Relaxed structures: MoC

The amount of Fe in MoC was varied, by putting it in place of one Mo atom in cells of 36, 16 and 8 atoms. In each cell the atoms and the lattice relaxed.

Fe substituting for Mo in MoC (P-6m2), 5.56% Fe, relaxed in PBEsol (VASP):
{"group": "R3m", "cell": {"a": 8.649, "c": 16.764}, "sites": [["C", "9b", 0.1098, 0.2196, 0.0813], ["C", "9b", 0.1099, 0.555, 0.0829], ["C", "9b", 0.11, 0.22, 0.9186], ["C", "9b", 0.1105, 0.2209, 0.7504], ["C", "9b", 0.1109, 0.2219, 0.5834], ["C", "9b", 0.111, 0.5555, 0.9164], ["Fe", "3a", 0, 0, 0], ["Mo", "3a", 0, 0, 0.1652], ["Mo", "3a", 0, 0, 0.3331], ["Mo", "3a", 0, 0, 0.4997], ["Mo", "3a", 0, 0, 0.6669], ["Mo", "3a", 0, 0, 0.8351], ["Mo", "18c", 0.0003, 0.3318, 0.0001], ["Mo", "18c", 0.0004, 0.3342, 0.5]]}

Fe substituting for Mo in MoC (P-6m2), 12.5% Fe, relaxed in PBEsol (VASP):
{"group": "P-6m2", "cell": {"a": 5.741, "c": 5.553}, "sites": [["C", "2i", "2/3", "1/3", 0.2479], ["C", "6n", 0.1649, 0.3298, 0.2463], ["Fe", "1a", 0, 0, 0], ["Mo", "1b", 0, 0, 0.5], ["Mo", "3j", 0.0007, 0.5004, 0], ["Mo", "3k", 0.5008, 0.0015, 0.5]]}

Fe substituting for Mo in MoC (P-6m2), 25% Fe, relaxed in PBEsol (VASP):
8
Lattice="-2.8315 0 -2.7484 2.8315 0 -2.7484 0 -4.9363 -2.7484" pbc="T T T"
C 0 -3.306 -6.883
Fe 0 -0.015 -5.497
C 0 -3.306 -4.11
C -1.416 -0.8 -4.123
C 1.416 -0.8 -4.123
Mo -1.415 -2.465 -2.748
Mo 1.415 -2.465 -2.748
Mo 0 -0.004 -2.748
